Relaxed structures: Cu2O

In Cu2O, every Cu atom was replaced by Li, Ag or In. Each began in the structure of Cu2O, and the atoms and the lattice relaxed within its symmetry.

Cu2O (Pn-3m), relaxed in LDA:
{"group": "Pn-3m", "origin": 2, "cell": {"a": 4.167}, "sites": [["Cu", "4c", 0, 0, 0.5], ["O", "2a", 0.25, 0.25, 0.25]]}

Li2O (Pn-3m), unstable to distortion according to a learned potential, relaxed in LDA:
{"group": "Pn-3m", "origin": 2, "cell": {"a": 4.072}, "sites": [["Li", "4c", 0, 0, 0.5], ["O", "2a", 0.25, 0.25, 0.25]]}
